Relaxed structures: K3ScV2O8

The amount of Ba in K3ScV2O8 was varied, by putting it in place of one K atom (12-fold site) in cells of 42 and 28 atoms. In each cell the atoms and the lattice relaxed.

K3ScV2O8 (P-3m1), relaxed in r2SCAN (our DFT code):
{"group": "P-3m1", "cell": {"a": 5.755, "c": 7.422}, "sites": [["K", "1a", 0, 0, 0], ["K", "2d", "1/3", "2/3", 0.317], ["O", "2d", "1/3", "2/3", 0.9718], ["O", "6i", 0.1704, 0.3407, 0.6681], ["Sc", "1b", 0, 0, 0.5], ["V", "2d", "1/3", "2/3", 0.7502]]}

K3ScV2O8 (P-3m1), relaxed in vdW-DF2 (VASP):
{"group": "P-3m1", "cell": {"a": 5.87, "c": 7.567}, "sites": [["K", "1a", 0, 0, 0], ["K", "2d", "1/3", "2/3", 0.3151], ["O", "2d", "1/3", "2/3", 0.974], ["O", "6i", 0.17, 0.3401, 0.6683], ["Sc", "1b", 0, 0, 0.5], ["V", "2d", "1/3", "2/3", 0.7509]]}

K3ScV2O8 (P-3m1), relaxed in r2SCAN+rVV10 (our DFT code):
{"group": "P-3m1", "cell": {"a": 5.726, "c": 7.356}, "sites": [["K", "1a", 0, 0, 0], ["K", "2d", "1/3", "2/3", 0.322], ["O", "2d", "1/3", "2/3", 0.9775], ["O", "6i", 0.17, 0.3401, 0.6701], ["Sc", "1b", 0, 0, 0.5], ["V", "2d", "1/3", "2/3", 0.754]]}

K3ScV2O8 (P-3m1), relaxed in r2SCANh (our DFT code):
{"group": "P-3m1", "cell": {"a": 5.742, "c": 7.409}, "sites": [["K", "1a", 0, 0, 0], ["K", "2d", "1/3", "2/3", 0.3162], ["O", "2d", "1/3", "2/3", 0.9705], ["O", "6i", 0.1707, 0.3413, 0.6679], ["Sc", "1b", 0, 0, 0.5], ["V", "2d", "1/3", "2/3", 0.7497]]}

Ba substituting for K (12-fold site) in K3ScV2O8 (P-3m1), 11.1% Ba, spin-polarized, relaxed in r2SCAN (our DFT code):
{"group": "R-3", "cell": {"a": 9.94, "c": 22.133}, "sites": [["Ba", "3a", 0, 0, 0], ["K", "6c", 0, 0, 0.3342], ["K", "18f", 0, 0.3371, 0.8914], ["O", "18f", 0.0004, 0.1663, 0.1098], ["O", "18f", 0.0021, 0.1727, 0.775], ["O", "18f", 0.0028, 0.8303, 0.5568], ["O", "18f", 0.0047, 0.3218, 0.0065], ["Sc", "3b", 0, 0, 0.5], ["Sc", "6c", 0, 0, 0.1701], ["V", "18f", 0.0015, 0.3302, 0.0812]]}

Ba substituting for K (12-fold site) in K3ScV2O8 (P-3m1), 11.1% Ba, spin-polarized, relaxed in PBEsol (our DFT code) (doubtful):
{"group": "R-3", "cell": {"a": 9.904, "c": 22.035}, "sites": [["Ba", "3a", 0, 0, 0], ["K", "6c", 0, 0, 0.3343], ["K", "18f", 0.0001, 0.6626, 0.1087], ["O", "18f", 0.0006, 0.1654, 0.1097], ["O", "18f", 0.0025, 0.1727, 0.7749], ["O", "18f", 0.0033, 0.8309, 0.5569], ["O", "18f", 0.0046, 0.3207, 0.0059], ["Sc", "3b", 0, 0, 0.5], ["Sc", "6c", 0, 0, 0.1702], ["V", "18f", 0.0015, 0.3296, 0.081]]}

Ba substituting for K (12-fold site) in K3ScV2O8 (P-3m1), 11.1% Ba, spin-polarized, relaxed in vdW-DF2 (VASP):
{"group": "R-3", "cell": {"a": 10.149, "c": 22.605}, "sites": [["Ba", "3a", 0, 0, 0], ["K", "6c", 0, 0, 0.3342], ["K", "18f", 0, 0.3375, 0.8924], ["O", "18f", 0.0003, 0.1662, 0.11], ["O", "18f", 0.0018, 0.172, 0.775], ["O", "18f", 0.0025, 0.8305, 0.5567], ["O", "18f", 0.0049, 0.3219, 0.0063], ["Sc", "3b", 0, 0, 0.5], ["Sc", "6c", 0, 0, 0.1701], ["V", "18f", 0.0015, 0.3305, 0.0814]]}

Ba substituting for K (12-fold site) in K3ScV2O8 (P-3m1), 11.1% Ba, spin-polarized, relaxed in r2SCAN+rVV10 (our DFT code):
{"group": "R-3", "cell": {"a": 9.891, "c": 21.979}, "sites": [["Ba", "3a", 0, 0, 0], ["K", "6c", 0, 0, 0.3343], ["K", "18f", 0.0001, 0.337, 0.8902], ["O", "18f", 0.0004, 0.1662, 0.1095], ["O", "18f", 0.0019, 0.1722, 0.7743], ["O", "18f", 0.0027, 0.8307, 0.5573], ["O", "18f", 0.0053, 0.3217, 0.005], ["Sc", "3b", 0, 0, 0.5], ["Sc", "6c", 0, 0, 0.1702], ["V", "18f", 0.0016, 0.3304, 0.0802]]}

Ba substituting for K (12-fold site) in K3ScV2O8 (P-3m1), 16.7% Ba, spin-polarized, relaxed in r2SCAN (our DFT code):
{"group": "P-3m1", "cell": {"a": 5.732, "c": 14.781}, "sites": [["Ba", "1a", 0, 0, 0], ["K", "1b", 0, 0, 0.5], ["K", "2d", "1/3", "2/3", 0.1673], ["K", "2d", "1/3", "2/3", 0.6605], ["O", "2d", "1/3", "2/3", 0.4876], ["O", "2d", "1/3", "2/3", 0.9951], ["O", "6i", 0.1676, 0.3351, 0.8409], ["O", "6i", 0.1703, 0.3406, 0.3325], ["Sc", "2c", 0, 0, 0.25], ["V", "2d", "1/3", "2/3", 0.3762], ["V", "2d", "1/3", "2/3", 0.8816]]}

Ba substituting for K (12-fold site) in K3ScV2O8 (P-3m1), 16.7% Ba, spin-polarized, relaxed in PBEsol (our DFT code):
{"group": "P-3m1", "cell": {"a": 5.711, "c": 14.725}, "sites": [["Ba", "1a", 0, 0, 0], ["K", "1b", 0, 0, 0.5], ["K", "2d", "1/3", "2/3", 0.1676], ["K", "2d", "1/3", "2/3", 0.6602], ["O", "2d", "1/3", "2/3", 0.4878], ["O", "2d", "1/3", "2/3", 0.9966], ["O", "6i", 0.1673, 0.3346, 0.8426], ["O", "6i", 0.1697, 0.3394, 0.3314], ["Sc", "2c", 0, 0, 0.2499], ["V", "2d", "1/3", "2/3", 0.3758], ["V", "2d", "1/3", "2/3", 0.8829]]}

Ba substituting for K (12-fold site) in K3ScV2O8 (P-3m1), 16.7% Ba, spin-polarized, relaxed in vdW-DF2 (VASP):
{"group": "P-3m1", "cell": {"a": 5.854, "c": 15.093}, "sites": [["Ba", "1a", 0, 0, 0], ["K", "1b", 0, 0, 0.5], ["K", "2d", "1/3", "2/3", 0.1663], ["K", "2d", "1/3", "2/3", 0.659], ["O", "2d", "1/3", "2/3", 0.4884], ["O", "2d", "1/3", "2/3", 0.9951], ["O", "6i", 0.1674, 0.3349, 0.8408], ["O", "6i", 0.17, 0.34, 0.3324], ["Sc", "2c", 0, 0, 0.251], ["V", "2d", "1/3", "2/3", 0.3764], ["V", "2d", "1/3", "2/3", 0.8812]]}

Ba substituting for K (12-fold site) in K3ScV2O8 (P-3m1), 16.7% Ba, spin-polarized, relaxed in r2SCAN+rVV10 (our DFT code):
{"group": "P-3m1", "cell": {"a": 5.705, "c": 14.676}, "sites": [["Ba", "1a", 0, 0, 0], ["K", "1b", 0, 0, 0.5], ["K", "2d", "1/3", "2/3", 0.1689], ["K", "2d", "1/3", "2/3", 0.663], ["O", "2d", "1/3", "2/3", 0.4907], ["O", "2d", "1/3", "2/3", 0.9967], ["O", "6i", 0.1673, 0.3346, 0.8407], ["O", "6i", 0.17, 0.3401, 0.3341], ["Sc", "2c", 0, 0, 0.2507], ["V", "2d", "1/3", "2/3", 0.3785], ["V", "2d", "1/3", "2/3", 0.8823]]}

Ba substituting for K (12-fold site) in K3ScV2O8 (P-3m1), 16.7% Ba, spin-polarized, relaxed in r2SCANh (our DFT code):
{"group": "P-3m1", "cell": {"a": 5.72, "c": 14.751}, "sites": [["Ba", "1a", 0, 0, 0], ["K", "1b", 0, 0, 0.5], ["K", "2d", "1/3", "2/3", 0.1668], ["K", "2d", "1/3", "2/3", 0.6603], ["O", "2d", "1/3", "2/3", 0.487], ["O", "2d", "1/3", "2/3", 0.9944], ["O", "6i", 0.1676, 0.3352, 0.8404], ["O", "6i", 0.1707, 0.3414, 0.3329], ["Sc", "2c", 0, 0, 0.2494], ["V", "2d", "1/3", "2/3", 0.376], ["V", "2d", "1/3", "2/3", 0.8812]]}

Ba substituting for K (12-fold site) in K3ScV2O8 (P-3m1), 16.7% Ba, spin-polarized, relaxed in HSE06 (our DFT code):
{"group": "P-3m1", "cell": {"a": 5.741, "c": 14.866}, "sites": [["Ba", "1a", 0, 0, 0], ["K", "1b", 0, 0, 0.5], ["K", "2d", "1/3", "2/3", 0.1641], ["K", "2d", "1/3", "2/3", 0.6567], ["O", "2d", "1/3", "2/3", 0.4826], ["O", "2d", "1/3", "2/3", 0.9924], ["O", "6i", 0.1678, 0.3356, 0.8408], ["O", "6i", 0.1712, 0.3425, 0.3309], ["Sc", "2c", 0, 0, 0.2476], ["V", "2d", "1/3", "2/3", 0.3728], ["V", "2d", "1/3", "2/3", 0.8805]]}
